Crystal record: Fe2CoMnB2 (Fmm2)

This crystal was derived from Fe2CoNiB2 (Fmm2; itself made from Ni2B by substitution) by replacing Ni by Mn.

We optimised the atoms and lattice with plane-wave LDA in VASP, keeping the symmetry. For comparison we relaxed it with the machine-learned potential MACE-MPA-0.

Computing times, on virtual CPUs of a shared server
Method | k-points | One run
LDA (VASP) | 12×12×12 | 3.1 min on 8 CPUs
MACE-MPA-0 | n/a | under 1 s on 1 CPU
One run is the wall time to compute the 6-atom cell from scratch, at fixed geometry with those k-points, plus any analysis of its bands, orbitals and charges, which differs between methods.

The density of states is a broadened average over interpolated bands, and can be 20% or more from the value at the Fermi level itself. The formation energy's elemental references include antiferromagnetic fcc Mn. Bulk Fe2CoMnB2 was computed with parallel spins. At its relaxed geometry under LDA, one antiparallel start ends about 35 meV per magnetic atom higher, and no other order was tried.

The crystal is orthorhombic (Fmm2). Its primitive cell in JSON:
{"lattice_angstrom": [[-3.0123, 1.8032, -3.4955], [-1.0382, -1.7343, -3.4955], [-4.0505, 0.0688, 0.0]], "species": ["B", "B", "Fe", "Fe", "Co", "Mn"], "fractional": [[0.7514, 0.7514, 0.7486], [0.2514, 0.2514, 0.2486], [0.8396, 0.1614, 0.8386], [0.1614, 0.8396, 0.1604], [0.3366, 0.3366, 0.6634], [0.6597, 0.6597, 0.3403]]}

Property | LDA | MACE-MPA-0
Formation energy (eV/atom) | −0.400 | −0.314
Spin moment per atom (μB) | 0.65 | n/a
Volume per atom (Å³) | 8.27 | 8.79
Bulk modulus (GPa) | n/a | 174
Density of states at E_F (states/eV per atom) | 0.98 | n/a

It has no band gap in LDA, and the states at the Fermi level are mainly Fe d, Mn d and Co d.

At 0 K, MACE-MPA-0 finds no imaginary vibration in a supercell of 48 atoms.